Relaxed structures: Pb2ZrSnO6

A uniaxial stress strained Pb2ZrSnO6 along [001]. Positive strain is tensile. The atoms and the rest of the lattice relaxed, so that the only stress is the imposed one.

Pb2ZrSnO6 (P4mm), -1.2% uniaxial strain along [001], relaxed in PBEsol (VASP):
{"group": "P4mm", "cell": {"a": 5.814, "c": 4.137}, "sites": [["O", "1a", 0, 0, 0.0306], ["O", "1b", 0.5, 0.5, 0.0248], ["O", "4d", 0.2486, 0.2486, 0.5633], ["Pb", "2c", 0, 0.5, 0.9419], ["Sn", "1a", 0, 0, 0.5178], ["Zr", "1b", 0.5, 0.5, 0.5036]]}

Pb2ZrSnO6 (P4mm), -2.4% uniaxial strain along [001], relaxed in PBEsol (VASP):
{"group": "P4mm", "cell": {"a": 5.832, "c": 4.087}, "sites": [["O", "1a", 0, 0, 0.0299], ["O", "1b", 0.5, 0.5, 0.0241], ["O", "4d", 0.2485, 0.2485, 0.5615], ["Pb", "2c", 0, 0.5, 0.9437], ["Sn", "1a", 0, 0, 0.5196], ["Zr", "1b", 0.5, 0.5, 0.507]]}

Pb2ZrSnO6 (P4mm), -3.6% uniaxial strain along [001], relaxed in PBEsol (VASP):
{"group": "P4mm", "cell": {"a": 5.851, "c": 4.036}, "sites": [["O", "1a", 0, 0, 0.0295], ["O", "1b", 0.5, 0.5, 0.0236], ["O", "4d", 0.2485, 0.2485, 0.5599], ["Pb", "2c", 0, 0.5, 0.9452], ["Sn", "1a", 0, 0, 0.5212], ["Zr", "1b", 0.5, 0.5, 0.5099]]}

Pb2ZrSnO6 (P4mm), -3.6% uniaxial strain along [001], other dimensions held, relaxed in PBEsol (VASP):
{"group": "P4mm", "cell": {"a": 5.795, "c": 4.036}, "sites": [["O", "1a", 0, 0, 0.0285], ["O", "1b", 0.5, 0.5, 0.0216], ["O", "4d", 0.2484, 0.2484, 0.5589], ["Pb", "2c", 0, 0.5, 0.9505], ["Sn", "1a", 0, 0, 0.5197], ["Zr", "1b", 0.5, 0.5, 0.5074]]}
